Relaxed structures: HfS3

In HfS3, one S atom in 24 (site 3 of 3) was replaced by Cd, In or Sn. All runs used one cell of 32 atoms, in which the atoms and the lattice relaxed.

Cd substituting for S (site 3 of 3) in HfS3 (P21/m), 1 in 24, spin-polarized, relaxed in r2SCAN+D3(BJ):
32
Lattice="-5.0975 7.1316 0.001 -5.0975 -7.1316 0.001 3.8993 0 8.8705" pbc="T T T"
S -5.744 -2.593 1.541
S -3.113 0.808 1.53
S -0.646 0.81 1.54
S -3.113 4.54 1.53
S -3.324 -2.762 1.592
S -8.421 0.979 1.593
S -5.532 0.976 1.6
S -5.532 4.372 1.6
Hf -4.703 -4.457 2.935
Hf -4.144 2.674 2.931
Hf -4.423 -0.892 3.012
Hf 0.675 -0.891 3.011
Cd -1.876 -4.457 3.354
S -1.876 -0.947 4.006
S -6.973 -0.836 4.007
S -1.876 2.674 4.033
S -4.417 -2.703 4.888
S -4.429 0.921 4.887
S 0.68 0.92 4.887
S -4.429 4.428 4.887
Hf -1.877 -2.642 5.877
Hf -6.975 0.859 5.878
Hf -1.876 0.882 5.857
Hf -1.876 4.466 5.857
S -0.818 -4.457 7.331
S -2.907 -4.457 7.372
S -5.922 -0.886 7.399
S -2.91 -0.893 7.42
S -0.824 -0.897 7.398
S 2.188 -0.89 7.419
S -2.899 2.674 7.416
S -0.82 2.674 7.375

Cd substituting for S (site 3 of 3) in HfS3 (P21/m), 1 in 24, spin-polarized, relaxed in rVV10:
32
Lattice="-5.1641 7.2216 -0.0102 -5.1641 -7.2216 -0.0102 3.9699 0 8.9598" pbc="T T T"
S -5.798 -2.622 1.525
S -3.146 0.816 1.515
S -0.634 0.817 1.535
S -3.146 4.6 1.515
S -3.336 -2.791 1.58
S -8.5 0.986 1.57
S -5.606 0.983 1.586
S -5.606 4.433 1.586
Hf -4.746 -4.513 2.927
Hf -4.192 2.708 2.925
Hf -4.468 -0.903 3.017
Hf 0.696 -0.902 3.027
Cd -1.889 -4.513 3.453
S -1.891 -0.959 4.042
S -7.055 -0.847 4.032
S -1.891 2.708 4.055
S -4.464 -2.737 4.921
S -4.481 0.932 4.919
S 0.7 0.932 4.931
S -4.481 4.484 4.919
Hf -1.896 -2.66 5.95
Hf -7.06 0.855 5.94
Hf -1.894 0.9 5.908
Hf -1.894 4.517 5.908
S -2.945 -4.513 7.448
S -0.817 -4.513 7.4
S -0.82 2.708 7.445
S -5.986 -0.912 7.466
S -2.946 -0.89 7.504
S -0.822 -0.894 7.476
S 2.218 -0.915 7.514
S -2.937 2.708 7.488

In substituting for S (site 3 of 3) in HfS3 (P21/m), 1 in 24, spin-polarized, relaxed in r2SCAN+D3(BJ):
32
Lattice="-5.1795 7.0911 0.0149 -5.1795 -7.0911 0.0149 3.9392 0 8.8285" pbc="T T T"
S -3.421 -2.783 1.616
S -5.992 -2.556 1.573
S -3.044 0.783 1.555
S -0.812 0.783 1.558
S -8.601 1.01 1.631
S -5.612 1.006 1.632
S -5.612 4.312 1.632
S -3.044 4.536 1.555
Hf -4.858 -4.432 2.904
Hf -4.163 2.659 2.902
Hf -4.507 -0.887 3.002
Hf 0.672 -0.886 2.987
In -1.923 -4.432 3.14
S -1.917 -0.969 3.999
S -7.096 -0.804 4.014
S -1.919 2.659 4.038
S -4.51 -2.686 4.885
S -4.497 0.914 4.885
S 0.67 0.913 4.87
S -4.497 4.404 4.885
Hf -1.912 0.873 5.847
Hf -1.912 4.445 5.847
Hf -1.915 -2.622 5.865
Hf -7.094 0.85 5.879
S -2.946 -4.432 7.347
S -0.851 -4.432 7.308
S -6.042 -0.874 7.411
S -2.95 -0.893 7.408
S -0.862 -0.898 7.396
S 2.23 -0.88 7.393
S -2.931 2.659 7.408
S -0.85 2.659 7.36

In substituting for S (site 3 of 3) in HfS3 (P21/m), 1 in 24, spin-polarized, relaxed in rVV10:
32
Lattice="-5.2431 7.1801 0.0098 -5.2431 -7.1801 0.0098 3.9964 0 8.9148" pbc="T T T"
S -3.085 0.789 1.544
S -3.085 4.596 1.544
S -3.443 -2.811 1.609
S -6.05 -2.584 1.563
S -0.807 0.789 1.553
S -8.687 1.016 1.619
S -5.688 1.012 1.626
S -5.688 4.373 1.626
Hf -4.908 -4.488 2.901
Hf -4.214 2.693 2.9
Hf -4.557 -0.898 3.014
Hf 0.686 -0.897 3.004
In -1.942 -4.488 3.235
S -1.936 -0.982 4.038
S -7.179 -0.813 4.048
S -1.938 2.693 4.065
S -4.557 -2.721 4.924
S -4.552 0.926 4.924
S 0.686 0.926 4.914
S -4.552 4.459 4.924
Hf -1.935 -2.641 5.942
Hf -1.933 0.89 5.903
Hf -1.933 4.495 5.903
Hf -7.178 0.846 5.952
S -2.985 -4.488 7.426
S -0.851 -4.488 7.381
S -0.852 2.693 7.435
S -6.105 -0.899 7.489
S -2.989 -0.89 7.496
S -0.862 -0.896 7.48
S 2.254 -0.905 7.486
S -2.971 2.693 7.485

Sn substituting for S (site 3 of 3) in HfS3 (P21/m), 1 in 24, relaxed in r2SCAN+D3(BJ):
32
Lattice="-5.2842 7.0662 0.0236 -5.2842 -7.0662 0.0236 4.0043 0 8.782" pbc="T T T"
S -3.534 -2.798 1.642
S -6.19 -2.524 1.585
S -3.049 0.757 1.561
S -0.906 0.757 1.561
S -3.049 4.543 1.561
S -8.818 1.032 1.666
S -5.7 1.028 1.663
S -5.7 4.272 1.663
Hf -5.024 -4.416 2.875
Sn -1.973 -4.416 2.933
Hf -4.197 2.65 2.872
Hf -4.605 -0.883 3.007
Hf 0.679 -0.883 2.983
S -1.961 -0.968 3.99
S -7.246 -0.799 4.014
S -1.964 2.65 4.021
S -4.615 -2.682 4.876
S -4.584 0.917 4.877
S 0.669 0.916 4.852
S -4.584 4.383 4.877
Hf -1.96 -2.603 5.841
Hf -1.954 0.868 5.826
Hf -1.954 4.431 5.826
Hf -7.244 0.836 5.864
S -2.993 -4.416 7.306
S -0.894 -4.416 7.269
S -0.887 2.65 7.336
S -6.193 -0.867 7.406
S -2.998 -0.891 7.383
S -0.909 -0.899 7.383
S 2.286 -0.876 7.36
S -2.971 2.65 7.39

Sn substituting for S (site 3 of 3) in HfS3 (P21/m), 1 in 24, relaxed in rVV10:
32
Lattice="-5.3475 7.1541 0.022 -5.3475 -7.1541 0.022 4.0555 0 8.8625" pbc="T T T"
S -3.567 -2.825 1.634
S -6.252 -2.552 1.578
S -3.094 0.764 1.553
S -0.905 0.764 1.556
S -3.094 4.602 1.553
S -8.914 1.036 1.656
S -5.775 1.032 1.658
S -5.775 4.333 1.658
Hf -5.079 -4.471 2.877
Hf -4.249 2.683 2.875
Sn -1.995 -4.471 3.004
Hf -4.658 -0.895 3.022
Hf 0.689 -0.894 3
S -1.984 -0.982 4.03
S -7.331 -0.807 4.052
S -1.986 2.683 4.05
S -4.665 -2.717 4.917
S -4.642 0.929 4.919
S 0.683 0.929 4.895
S -4.642 4.436 4.919
Hf -1.982 -2.623 5.916
Hf -7.33 0.834 5.938
Hf -1.978 0.884 5.884
Hf -1.978 4.482 5.884
S -0.894 -4.471 7.341
S -3.034 -4.471 7.385
S 2.308 -0.899 7.448
S -0.891 2.683 7.41
S -6.258 -0.89 7.488
S -3.04 -0.89 7.47
S -0.911 -0.898 7.466
S -3.013 2.683 7.467
